Computed properties of Y2NiPdAs2 (Pmc21)

This crystal was modelled from YPdAs (Pnma) by replacing 50% of the Pd by Ni in an ordered pattern.

Method
We optimised the atoms and lattice with plane-wave PBEsol in VASP, keeping the symmetry. For comparison we relaxed it with the machine-learned potential SevenNet-l3i5.

Computing times, on virtual CPUs of a shared Intel Xeon server
Method | k-points | One run
PBEsol (VASP) | 5×8×4 | not given
r2SCAN (VASP) | 5×8×4 | not given
MS0 (VASP) | 5×8×4 | not given
HSE06 (VASP) | 3×4×2 | not given
SevenNet-l3i5 | n/a | under 1 s on 1 CPU
PBEsol+DMFT (w2dynamics) | 8×6×6 | 9.2 min on 16 CPUs
One run is the wall time to compute the 12-atom cell from scratch, at fixed geometry with those k-points, plus any analysis of its bands, orbitals and charges, which differs between methods. DMFT's k-points and times are for primitive cells, which can have fewer atoms, and one run covers its bands and all the iterations of its loop.

An atom moved by 0.9 Å as the cell relaxed, so its bonds may not be those that it was built with. The properties listed below are for a state with no moment on Ni. The density of states is a broadened average over interpolated bands, and can be 20% or more from the value at the Fermi level itself.

Structure
The crystal is orthorhombic, Pmc21 (No. 26), with a = 4.131 Å, b = 7.202 Å, c = 7.480 Å. Its sites are As 2a (0, 0.179, 0.766), 2b (1/2, 0.350, 0.260); Y 2a (0, 0.506, 0.004), 2b (1/2, 0.009, 0.498); Pd 2a (0, 0.162, 0.231); Ni 2b (1/2, 0.672, 0.240).

Properties
Property | PBEsol | SevenNet-l3i5
Formation energy (eV/atom) | −1.151 | −1.127
Volume per atom (Å³) | 18.54 | 19.48
Bulk modulus (GPa) | n/a | 99
Density of states within 0.4 eV of E_F (states/eV per atom) | 0.39 | n/a

It has no band gap in PBEsol. Dynamical mean-field theory (PBEsol+DMFT in w2dynamics; U = 8.5 eV and J = 0.93 eV on Ni d; a static U of 2 eV on As p) describes the paramagnet at 600 K. Such results depend on U and J, and some true Mott insulators stay metals. The paramagnet is a Fermi liquid. It has a mass enhancement of 1.0 and no large unscreened d moment.

Stability
At 0 K, SevenNet-l3i5 finds no imaginary vibration in a supercell of 24 atoms. r2SCAN in the program VASP and MS0 in the program VASP relax the crystal into a higher symmetry, or very nearly so.